Relaxed structures: VCo2Zn

Shear strain was applied to VCo2Zn between [110] and [001]. The strain is the decrease of the right angle between them, in hundredths of a radian. Only the atoms relaxed in the strained cells.

VCo2Zn (P4/mmm), relaxed in OFR2 (VASP):
{"group": "P4/mmm", "cell": {"a": 2.882, "c": 5.467}, "sites": [["Co", "2h", 0.5, 0.5, 0.2366], ["V", "1a", 0, 0, 0], ["Zn", "1b", 0, 0, 0.5]]}

VCo2Zn (P4/mmm), relaxed in LDA (CP2K):
{"group": "P4/mmm", "cell": {"a": 2.853, "c": 5.422}, "sites": [["Co", "2h", 0.5, 0.5, 0.2372], ["V", "1a", 0, 0, 0], ["Zn", "1b", 0, 0, 0.5]]}

VCo2Zn (P4/mmm), +1.5% shear strain between [110] and [001], relaxed in r2SCAN (our DFT code):
{"group": "C2/m", "cell": {"a": 4.084, "b": 4.084, "c": 5.5, "beta": 90.86}, "sites": [["Co", "4i", 0.0016, 0.5, 0.7639], ["V", "2a", 0, 0, 0], ["Zn", "2c", 0, 0, 0.5]]}

VCo2Zn (P4/mmm), +1.5% shear strain between [110] and [001], relaxed in PBEsol (our DFT code):
{"group": "C2/m", "cell": {"a": 4.074, "b": 4.074, "c": 5.466, "beta": 90.86}, "sites": [["Co", "4i", 0.0017, 0.5, 0.763], ["V", "2a", 0, 0, 0], ["Zn", "2c", 0, 0, 0.5]]}

VCo2Zn (P4/mmm), +1.5% shear strain between [110] and [001], relaxed in OFR2 (VASP):
{"group": "C2/m", "cell": {"a": 4.076, "b": 4.076, "c": 5.467, "beta": 90.86}, "sites": [["Co", "4i", 0.0015, 0.5, 0.7633], ["V", "2a", 0, 0, 0], ["Zn", "2c", 0, 0, 0.5]]}

VCo2Zn (P4/mmm), +1.5% shear strain between [110] and [001], relaxed in HSE06 (our DFT code):
{"group": "C2/m", "cell": {"a": 4.064, "b": 4.064, "c": 5.543, "beta": 90.86}, "sites": [["Co", "4i", 0.0017, 0.5, 0.7702], ["V", "2a", 0, 0, 0], ["Zn", "2c", 0, 0, 0.5]]}

VCo2Zn (P4/mmm), +3% shear strain between [110] and [001], relaxed in r2SCAN (our DFT code):
{"group": "C2/m", "cell": {"a": 4.084, "b": 4.084, "c": 5.5, "beta": 91.72}, "sites": [["Co", "4i", 0.0031, 0.5, 0.7639], ["V", "2a", 0, 0, 0], ["Zn", "2c", 0, 0, 0.5]]}

VCo2Zn (P4/mmm), +3% shear strain between [110] and [001], relaxed in PBEsol (our DFT code):
{"group": "C2/m", "cell": {"a": 4.074, "b": 4.074, "c": 5.466, "beta": 91.72}, "sites": [["Co", "4i", 0.0033, 0.5, 0.7629], ["V", "2a", 0, 0, 0], ["Zn", "2c", 0, 0, 0.5]]}

VCo2Zn (P4/mmm), +3% shear strain between [110] and [001], relaxed in OFR2 (VASP):
{"group": "C2/m", "cell": {"a": 4.076, "b": 4.076, "c": 5.468, "beta": 91.72}, "sites": [["Co", "4i", 0.0029, 0.5, 0.7633], ["V", "2a", 0, 0, 0], ["Zn", "2c", 0, 0, 0.5]]}

VCo2Zn (P4/mmm), +3% shear strain between [110] and [001], relaxed in HSE06 (our DFT code):
{"group": "C2/m", "cell": {"a": 4.065, "b": 4.064, "c": 5.543, "beta": 91.72}, "sites": [["Co", "4i", 0.0034, 0.5, 0.7701], ["V", "2a", 0, 0, 0], ["Zn", "2c", 0, 0, 0.5]]}

VCo2Zn (P4/mmm), +4.5% shear strain between [110] and [001], relaxed in r2SCAN (our DFT code):
{"group": "C2/m", "cell": {"a": 4.085, "b": 4.084, "c": 5.501, "beta": 92.58}, "sites": [["Co", "4i", 0.0045, 0.5, 0.7638], ["V", "2a", 0, 0, 0], ["Zn", "2c", 0, 0, 0.5]]}

VCo2Zn (P4/mmm), +4.5% shear strain between [110] and [001], relaxed in PBEsol (our DFT code):
{"group": "C2/m", "cell": {"a": 4.075, "b": 4.074, "c": 5.467, "beta": 92.58}, "sites": [["Co", "4i", 0.0048, 0.5, 0.7629], ["V", "2a", 0, 0, 0], ["Zn", "2c", 0, 0, 0.5]]}

VCo2Zn (P4/mmm), +4.5% shear strain between [110] and [001], relaxed in OFR2 (VASP):
{"group": "C2/m", "cell": {"a": 4.077, "b": 4.076, "c": 5.468, "beta": 92.58}, "sites": [["Co", "4i", 0.0043, 0.5, 0.7632], ["V", "2a", 0, 0, 0], ["Zn", "2c", 0, 0, 0.5]]}

VCo2Zn (P4/mmm), +4.5% shear strain between [110] and [001], relaxed in HSE06 (our DFT code):
{"group": "C2/m", "cell": {"a": 4.065, "b": 4.064, "c": 5.544, "beta": 92.58}, "sites": [["Co", "4i", 0.0048, 0.5, 0.77], ["V", "2a", 0, 0, 0], ["Zn", "2c", 0, 0, 0.5]]}

VCo2Zn (P4/mmm), +4.5% shear strain between [110] and [001], relaxed in LDA (CP2K):
{"group": "C2/m", "cell": {"a": 4.036, "b": 4.035, "c": 5.424, "beta": 92.58}, "sites": [["Co", "4i", 0.0049, 0.5, 0.7626], ["V", "2a", 0, 0, 0], ["Zn", "2c", 0, 0, 0.5]]}
